Relaxed structures: TaNb4Mo5

Films of TaNb4Mo5 with (110) faces were cut to different thicknesses. Each has the bulk's composition, and bare surfaces. The in-plane lattice was held at the bulk's, and all atoms relaxed.

The (110) surface of TaNb4Mo5 (P4/mmm), 4.5 Å film, relaxed in r2SCAN:
20
Lattice="16.0951 0 0 0 4.551 0 0 0 15.2593" pbc="T T F"
Mo 1.609 0 6.577
Mo 4.825 0 6.602
Mo 8.048 0 6.598
Mo 11.271 0 6.602
Mo 14.486 0 6.577
Ta 0 2.275 6.592
Nb 3.209 2.275 6.564
Nb 6.435 2.275 6.572
Nb 9.66 2.275 6.572
Nb 12.887 2.275 6.564
Ta 0 0 8.668
Nb 3.209 0 8.695
Nb 6.435 0 8.688
Nb 9.66 0 8.688
Nb 12.887 0 8.695
Mo 1.609 2.275 8.683
Mo 4.825 2.275 8.658
Mo 8.048 2.275 8.661
Mo 11.271 2.275 8.658
Mo 14.486 2.275 8.683

The (110) surface of TaNb4Mo5 (P4/mmm), 4.5 Å film, relaxed in PBEsol:
20
Lattice="15.9768 0 0 0 4.517 0 0 0 15.2593" pbc="T T F"
Mo 1.599 0 6.59
Mo 4.792 0 6.615
Mo 7.988 0 6.613
Mo 11.185 0 6.615
Mo 14.378 0 6.59
Ta 0 2.258 6.587
Nb 3.185 2.258 6.571
Nb 6.387 2.258 6.572
Nb 9.59 2.258 6.572
Nb 12.792 2.258 6.571
Mo 4.792 2.258 8.644
Mo 7.988 2.258 8.647
Mo 11.185 2.258 8.644
Ta 0 0 8.672
Nb 3.185 0 8.688
Nb 6.387 0 8.687
Nb 9.59 0 8.687
Nb 12.792 0 8.688
Mo 1.599 2.258 8.669
Mo 14.378 2.258 8.669

The (110) surface of TaNb4Mo5 (P4/mmm), 6.8 Å film, relaxed in r2SCAN:
30
Lattice="16.0951 0 0 0 4.551 0 0 0 17.5186" pbc="T T F"
Mo 1.602 0 6.516
Mo 4.818 0 6.539
Mo 8.048 0 6.54
Mo 11.277 0 6.539
Mo 14.493 0 6.516
Nb 3.202 2.275 6.519
Nb 6.429 2.275 6.522
Nb 9.666 2.275 6.522
Nb 12.893 2.275 6.519
Ta 0 2.275 6.555
Ta 0 0 8.759
Nb 3.219 0 8.759
Nb 6.439 0 8.759
Nb 9.656 0 8.759
Nb 12.876 0 8.759
Mo 1.616 2.275 8.759
Mo 4.837 2.275 8.759
Mo 8.048 2.275 8.759
Mo 11.258 2.275 8.759
Mo 14.48 2.275 8.759
Mo 1.602 0 11.002
Mo 4.818 0 10.979
Mo 8.048 0 10.979
Mo 11.277 0 10.979
Mo 14.493 0 11.002
Ta 0 2.275 10.964
Nb 3.202 2.275 11
Nb 6.429 2.275 10.996
Nb 9.666 2.275 10.996
Nb 12.893 2.275 11

The (110) surface of TaNb4Mo5 (P4/mmm), 6.8 Å film, relaxed in PBEsol:
30
Lattice="15.9768 0 0 0 4.517 0 0 0 17.5186" pbc="T T F"
Mo 1.592 0 6.544
Mo 14.384 0 6.544
Nb 3.18 2.258 6.535
Nb 6.381 2.258 6.541
Nb 9.596 2.258 6.541
Nb 12.797 2.258 6.535
Mo 4.782 0 6.567
Mo 7.988 0 6.567
Mo 11.194 0 6.567
Ta 0 2.258 6.56
Ta 0 0 8.759
Nb 3.195 0 8.759
Nb 6.393 0 8.759
Nb 9.584 0 8.759
Nb 12.781 0 8.759
Mo 1.605 2.258 8.759
Mo 4.802 2.258 8.759
Mo 7.988 2.258 8.759
Mo 11.174 2.258 8.759
Mo 14.372 2.258 8.759
Mo 1.592 0 10.974
Mo 4.782 0 10.951
Mo 7.988 0 10.951
Mo 11.194 0 10.951
Mo 14.384 0 10.974
Ta 0 2.258 10.958
Nb 3.18 2.258 10.984
Nb 6.381 2.258 10.977
Nb 9.596 2.258 10.977
Nb 12.797 2.258 10.984

The (110) surface of TaNb4Mo5 (P4/mmm), 9.0 Å film, relaxed in r2SCAN:
40
Lattice="16.0951 0 0 0 4.551 0 0 0 19.7778" pbc="T T F"
Mo 1.605 0 6.522
Mo 4.825 0 6.546
Mo 11.27 0 6.546
Mo 14.49 0 6.522
Nb 3.208 2.275 6.532
Nb 6.434 2.275 6.534
Nb 9.661 2.275 6.534
Nb 12.887 2.275 6.532
Mo 8.048 0 6.551
Ta 0 2.275 6.577
Ta 0 0 8.747
Nb 3.216 0 8.742
Nb 6.438 0 8.746
Nb 9.657 0 8.746
Nb 12.879 0 8.742
Mo 1.615 2.275 8.741
Mo 4.831 2.275 8.733
Mo 8.048 2.275 8.731
Mo 11.264 2.275 8.733
Mo 14.48 2.275 8.741
Mo 1.615 0 11.037
Mo 4.831 0 11.045
Mo 8.048 0 11.047
Mo 11.264 0 11.045
Mo 14.48 0 11.037
Ta 0 2.275 11.031
Nb 3.216 2.275 11.036
Nb 6.438 2.275 11.031
Nb 9.657 2.275 11.031
Nb 12.879 2.275 11.036
Ta 0 0 13.201
Nb 3.208 0 13.246
Nb 6.434 0 13.244
Nb 9.661 0 13.244
Nb 12.887 0 13.246
Mo 4.825 2.275 13.231
Mo 8.048 2.275 13.227
Mo 11.27 2.275 13.231
Mo 1.605 2.275 13.256
Mo 14.49 2.275 13.256

The (110) surface of TaNb4Mo5 (P4/mmm), 9.0 Å film, relaxed in PBEsol:
40
Lattice="15.9768 0 0 0 4.517 0 0 0 19.7778" pbc="T T F"
Mo 1.595 0 6.554
Mo 4.789 0 6.577
Mo 7.988 0 6.581
Mo 11.188 0 6.577
Mo 14.382 0 6.554
Ta 0 2.258 6.584
Nb 3.186 2.258 6.552
Nb 6.386 2.258 6.559
Nb 9.59 2.258 6.559
Nb 12.791 2.258 6.552
Mo 1.604 2.258 8.748
Mo 4.796 2.258 8.744
Mo 7.988 2.258 8.742
Mo 11.181 2.258 8.744
Mo 14.373 2.258 8.748
Ta 0 0 8.756
Nb 3.194 0 8.751
Nb 6.39 0 8.755
Nb 9.586 0 8.755
Nb 12.783 0 8.751
Mo 1.604 0 11.029
Mo 4.796 0 11.034
Mo 7.988 0 11.036
Mo 11.181 0 11.034
Mo 14.373 0 11.029
Ta 0 2.258 11.022
Nb 3.194 2.258 11.027
Nb 6.39 2.258 11.022
Nb 9.586 2.258 11.022
Nb 12.783 2.258 11.027
Ta 0 0 13.194
Nb 3.186 0 13.225
Nb 6.386 0 13.219
Nb 9.59 0 13.219
Nb 12.791 0 13.225
Mo 1.595 2.258 13.224
Mo 4.789 2.258 13.201
Mo 7.988 2.258 13.197
Mo 11.188 2.258 13.201
Mo 14.382 2.258 13.224
